PdPtHgTe3 (C2/m)

PdPtHgTe3 was built from Pt2HgSe3 (P-3m1) by replacing Se by Te, then replacing 50% of the Pt by Pd in an ordered pattern.

How was it computed?
PBEsol: plane-wave DFT (Quantum ESPRESSO), gave the structure
PET-OMat-S: machine-learned potential, relaxed for itself
r2SCAN: meta-GGA DFT (VASP), relaxed for itself
optB88-vdW: plane-wave DFT (VASP), relaxed for itself

Computing times, on virtual CPUs of a shared server
Method | k-points | One run
PBEsol (Quantum ESPRESSO) | 5×5×6 | 2.3 min on 16 CPUs
optB88-vdW (VASP) | 5×5×6 | not given
r2SCAN (VASP) | 5×5×6 | not given
PET-OMat-S | n/a | under 1 s on 1 CPU
One run is the wall time to compute the 12-atom cell from scratch, at fixed geometry with those k-points, plus any analysis of its bands, orbitals and charges, which differs between methods.

The density of states is a broadened average over interpolated bands, and can be 20% or more from the value at the Fermi level itself.

What does the calculation predict?
Property | Method and value
Formation energy (eV/atom) | PBEsol gives −0.296, PET-OMat-S gives −0.355, optB88-vdW gives −0.305
Volume per atom (Å³) | PBEsol gives 24.03, PET-OMat-S gives 25.53, r2SCAN gives 25.31, optB88-vdW gives 25.59
Bulk modulus (GPa) | PET-OMat-S gives 50
Density of states within 0.4 eV of E_F (states/eV per atom) | PBEsol gives 0.29, r2SCAN gives 0.25, optB88-vdW gives 0.30

It has no band gap in PBEsol. In VASP, PBEsol gives a formation energy of −0.339 eV/atom.

What is known of its stability?
At 0 K, PET-OMat-S finds no imaginary vibration in a supercell of 24 atoms.

Where are the atoms?
The crystal is monoclinic (C2/m). Its primitive cell in fractional coordinates:
a, b, c = 7.903, 7.903, 5.327 Å; α, β, γ = 90.27°, 89.73°, 119.9°
Te 0.8283 0.6555 0.7435
Te 0.8293 0.1707 0.7437
Te 0.3445 0.1717 0.7435
Te 0.1717 0.3445 0.2565
Te 0.1707 0.8293 0.2563
Te 0.6555 0.8283 0.2565
Pd 0 0 0
Pd 0.5 0.5 0
Pt 0 0.5 0
Pt 0.5 0 0
Hg 0.3327 0.6673 0.6844
Hg 0.6673 0.3327 0.3156